Relaxed structures: PdSi

In PdSi, one Pd atom in 16 was replaced by Ge or As. All runs used one cell of 32 atoms, in which the atoms and the lattice relaxed.

Ge substituting for Pd in PdSi (Pnma), 1 in 16, relaxed in r2SCAN:
32
Lattice="-5.5558 0 6.1735 5.5548 0 6.1727 5.5553 7.0039 -0.0004" pbc="T T T"
Si 3.747 4.392 0.417
Pd 5.543 6.089 1.162
Pd 2.758 2.68 1.844
Si 0.961 0.875 2.582
Si -0.969 2.609 3.532
Si 4.612 2.72 3.499
Si 4.587 6.146 3.532
Pd 2.82 4.417 4.244
Pd -2.801 0.875 4.276
Ge 2.738 0.875 4.444
Pd -0.028 0.875 4.951
Pd 0.036 4.324 4.998
Pd 5.592 4.431 4.997
Si 1.782 6.119 5.695
Si 1.837 2.721 5.785
Si 7.393 6.034 5.784
Si -1.832 0.875 6.617
Si 3.747 4.362 6.59
Si 3.835 0.875 6.794
Pd -0.032 2.587 7.349
Pd 5.543 2.666 7.335
Pd 5.523 6.168 7.349
Pd 2.757 6.075 8.017
Pd 2.76 2.632 8.107
Pd 8.316 6.123 8.107
Si 0.949 0.875 8.82
Si 0.99 4.371 8.809
Si 6.545 4.384 8.808
Si 4.611 6.035 9.672
Pd 2.82 4.338 10.417
Pd -0.054 0.875 11.131
Si 1.782 2.636 11.868

Ge substituting for Pd in PdSi (Pnma), 1 in 16, relaxed in PBEsol:
32
Lattice="-5.5459 0 6.0951 5.5572 0 6.1055 5.5516 6.9631 0.0052" pbc="T T T"
Si 3.739 4.334 0.446
Pd 5.523 6.032 1.135
Pd 2.753 2.608 1.881
Si 0.871 0.87 2.513
Si -0.983 2.598 3.495
Si 4.638 2.701 3.494
Si 4.568 6.106 3.5
Pd -2.77 0.87 4.21
Pd 2.833 4.374 4.201
Ge 2.765 0.87 4.261
Pd 0.007 0.87 4.904
Pd 0.051 4.286 4.951
Pd 5.603 4.418 4.956
Si 1.793 6.08 5.632
Si 1.834 2.668 5.696
Si 7.386 6.036 5.702
Si -1.807 0.87 6.537
Si 3.745 4.37 6.547
Si 3.822 0.87 6.684
Pd 5.528 2.672 7.235
Pd -0.034 2.577 7.26
Pd 5.517 6.127 7.265
Pd 2.745 2.622 8.014
Pd 2.758 6.096 7.981
Pd 8.297 6.082 8.019
Si 0.969 0.87 8.714
Si 6.56 4.349 8.703
Si 1.009 4.355 8.698
Si 4.644 6.003 9.594
Pd 2.839 4.33 10.302
Pd 0.002 0.87 11.032
Si 1.799 2.624 11.732

Ge substituting for Pd in PdSi (Pnma), 1 in 16, relaxed in HSE06:
32
Lattice="-5.6291 0 6.1247 5.6477 0 6.1415 5.6384 6.8673 0.0084" pbc="T T T"
Si 3.792 4.255 0.439
Pd 5.624 5.923 1.151
Pd 2.821 2.548 1.918
Si 0.832 0.858 2.539
Si -1.008 2.554 3.487
Si 4.722 2.652 3.514
Si 4.631 6.03 3.495
Pd -2.825 0.858 4.232
Pd 2.873 4.353 4.229
Ge 2.711 0.858 4.281
Pd -0.022 0.858 4.925
Pd 0.04 4.216 4.962
Pd 5.679 4.369 4.97
Si 1.862 2.664 5.728
Si 7.5 5.92 5.736
Si 1.832 6.005 5.702
Si -1.813 0.858 6.564
Si 3.801 4.329 6.572
Si 3.932 0.858 6.687
Pd -0.013 2.554 7.31
Pd 5.633 2.661 7.284
Pd 5.625 6.03 7.318
Pd 2.808 2.564 8.019
Pd 8.446 6.02 8.028
Pd 2.831 6.036 8.052
Si 0.984 0.858 8.78
Si 1.051 4.288 8.762
Si 6.689 4.297 8.77
Si 4.731 5.932 9.648
Pd 2.882 4.231 10.362
Pd 0.018 0.858 11.098
Si 1.841 2.579 11.835

As substituting for Pd in PdSi (Pnma), 1 in 16, relaxed in r2SCAN:
32
Lattice="-5.5431 0 6.2141 5.5496 0 6.22 5.5464 7.0026 0.0029" pbc="T T T"
Si 3.746 4.407 0.4
Pd 5.535 6.09 1.156
Pd 2.743 2.71 1.827
Si 1.071 0.875 2.58
Si -0.957 2.606 3.541
Si 4.604 2.739 3.495
Si 4.589 6.148 3.544
Pd -2.803 0.875 4.301
Pd 2.818 4.399 4.263
As 2.711 0.875 4.703
Pd -0.035 0.875 4.955
Pd 0.039 4.308 5.024
Pd 5.585 4.446 5.027
Si 1.78 6.115 5.719
Si 1.826 2.772 5.862
Si 7.372 5.981 5.865
Si 3.749 4.346 6.617
Si -1.842 0.875 6.663
Si 3.885 0.875 6.938
Pd -0.036 2.573 7.393
Pd 5.539 2.663 7.373
Pd 5.51 6.18 7.396
Pd 2.747 6.044 8.044
Pd 2.758 2.646 8.179
Pd 8.304 6.107 8.182
Si 0.949 0.875 8.878
Si 0.982 4.378 8.876
Si 6.529 4.375 8.879
Si 4.607 6.014 9.712
Pd 2.821 4.354 10.48
Pd -0.061 0.875 11.18
Si 1.783 2.638 11.936

As substituting for Pd in PdSi (Pnma), 1 in 16, relaxed in PBEsol:
32
Lattice="-5.5183 0 6.1444 5.5294 0 6.1544 5.5239 6.9826 0.005" pbc="T T T"
Si 3.737 4.379 0.419
Pd 5.5 6.07 1.135
Pd 2.725 2.686 1.831
Si 1.027 0.873 2.529
Si -0.96 2.597 3.514
Si 4.583 2.721 3.485
Si 4.564 6.131 3.519
Pd -2.764 0.873 4.241
Pd 2.816 4.378 4.219
As 2.733 0.873 4.568
Pd 0.002 0.873 4.918
Pd 0.05 4.296 4.978
Pd 5.574 4.433 4.983
Si 1.773 6.098 5.647
Si 1.82 2.741 5.783
Si 7.344 5.987 5.788
Si -1.825 0.873 6.596
Si 3.743 4.349 6.568
Si 3.844 0.873 6.856
Pd -0.043 2.564 7.309
Pd 5.505 2.658 7.284
Pd 5.481 6.164 7.314
Pd 2.73 6.042 7.98
Pd 2.733 2.65 8.097
Pd 8.257 6.079 8.102
Si 0.962 0.873 8.776
Si 0.983 4.368 8.766
Si 6.507 4.36 8.771
Si 4.589 6.008 9.635
Pd 2.822 4.35 10.368
Pd -0.031 0.873 11.085
Si 1.778 2.63 11.796

As substituting for Pd in PdSi (Pnma), 1 in 16, relaxed in HSE06:
32
Lattice="-5.563 0 6.2033 5.5725 0 6.2118 5.5678 6.9126 0.0043" pbc="T T T"
Si 3.766 4.339 0.404
Pd 5.555 5.998 1.148
Pd 2.749 2.665 1.834
Si 1.059 0.864 2.569
Si -0.965 2.561 3.528
Si 4.616 2.71 3.494
Si 4.603 6.079 3.532
Pd -2.809 0.864 4.287
Pd 2.829 4.354 4.26
As 2.737 0.864 4.683
Pd -0.016 0.864 4.947
Pd 0.04 4.236 5.017
Pd 5.607 4.404 5.021
Si 1.777 6.042 5.713
Si 1.837 2.739 5.86
Si 7.405 5.902 5.865
Si -1.842 0.864 6.64
Si 3.771 4.302 6.612
Si 3.903 0.864 6.925
Pd -0.038 2.535 7.38
Pd 5.56 2.643 7.356
Pd 5.53 6.105 7.385
Pd 2.754 5.976 8.042
Pd 2.771 2.609 8.169
Pd 8.339 6.032 8.173
Si 0.957 0.864 8.873
Si 1.001 4.317 8.864
Si 6.568 4.324 8.868
Si 4.62 5.931 9.701
Pd 2.834 4.287 10.468
Pd -0.063 0.864 11.171
Si 1.782 2.599 11.921
